Computed properties of BaSn2F6 (Immm)

BaSn2F6 was derived from SrPb2F6 (Immm) by replacing Sr by Ba, then replacing Pb by Sn.

Structure relaxed by r2SCAN in our DFT code. Also run on that structure: the hybrid HSE06 (our DFT code). Relaxed separately: PBEsol (our DFT code).

Computing times, on virtual CPUs of a shared AMD EPYC server
Method | k-points | One run
r2SCAN (our DFT code) | 6×6×6 | 37 s on 1 CPU
PBEsol (our DFT code) | 6×6×6 | 28 s on 1 CPU
r2SCAN+rVV10 (our DFT code) | 6×6×6 | 30 s on 1 CPU
OFR2 (VASP) | 6×6×6 | not given
HSE06 (our DFT code) | 3×3×3 | 38 s on 1 CPU
DD-r2SCANH (our DFT code) | 3×3×3 | 49 s on 1 CPU
HSE06+BSE (VASP) | 5×5×5 | not given
One run is the wall time to compute the 9-atom cell from scratch, at fixed geometry with those k-points, plus any analysis of its bands, orbitals and charges, which differs between methods. One run of DD-r2SCANH (our DFT code) leaves out the run for its permittivity. The time of a method with +BSE in its name includes its semilocal bands and screening, but not the run whose gap it borrows.

A machine-learned potential finds that this structure, once disturbed, distorts and gains at least 35 meV per atom.

The crystal is orthorhombic (Immm). Its primitive cell in fractional coordinates:
a, b, c = 4.268, 5.896, 7.275 Å; α, β, γ = 113.9°, 107.06°, 90°
F 0.5 0.7429 0
F 0.5 0.2571 0
F 0.8212 0.0733 0.6425
F 0.1788 0.9267 0.3575
F 0.8212 0.5692 0.6425
F 0.1788 0.4308 0.3575
Ba 0 0 0
Sn 0.6726 0.6726 0.3451
Sn 0.3274 0.3274 0.6549

Ba has 8 F at 2.62 to 2.70 Å; Sn has 8 F at 2.39 to 2.60 Å.

At 0 K, r2SCAN finds it unstable, with imaginary vibration at the zone centre (down to 108i cm⁻¹).

Property | Method and value
Band gap (eV) | r2SCAN gives 3.77, HSE06 gives 4.58, PBEsol gives 3.38
Formation energy (eV/atom) | r2SCAN gives −2.896, PBEsol gives −2.751
Volume per atom (Å³) | r2SCAN gives 17.61, PBEsol gives 17.24
Harmonic-mean electron mass (m_e) | r2SCAN gives 0.803, PBEsol gives 0.796
Mean electronic permittivity | r2SCAN gives 3.11, PBEsol gives 3.31
Highest TO phonon at Γ (cm⁻¹) | r2SCAN gives 320, PBEsol gives 310

In r2SCAN the gap is indirect; the valence edge is mainly Sn s and F p; the conduction edge is mainly Sn p. The hybrid DD-r2SCANH in our DFT code disagrees on the band gap, giving 5.98 eV. Excitons were added by the Bethe-Salpeter equation (HSE06+BSE, in VASP), on PBEsol bands moved rigidly to the gap of HSE06. In tests, such excitons' binding energies lay up to 35% above those of published calculations. The ions are held still. In a polar crystal their screening weakens the real binding, at times severalfold if it is well under 1 eV. The equation's k-mesh and limited bands can put its refractive index 5% off, or 10% near the absorption edge. HSE06's gap is often 1 to 3 eV too narrow in a wide-gap crystal, and about 1 eV in a thin film, which puts the excitons too low by as much, and an index up to 15% too high. In HSE06+BSE, the lowest direct exciton's binding energy is 0.89 eV, the lowest bright exciton's energy is 4.20 eV and the mean refractive index at 589 nm is 2.01. The binding energy counts from the smallest direct gap, and that exciton is dark or weak.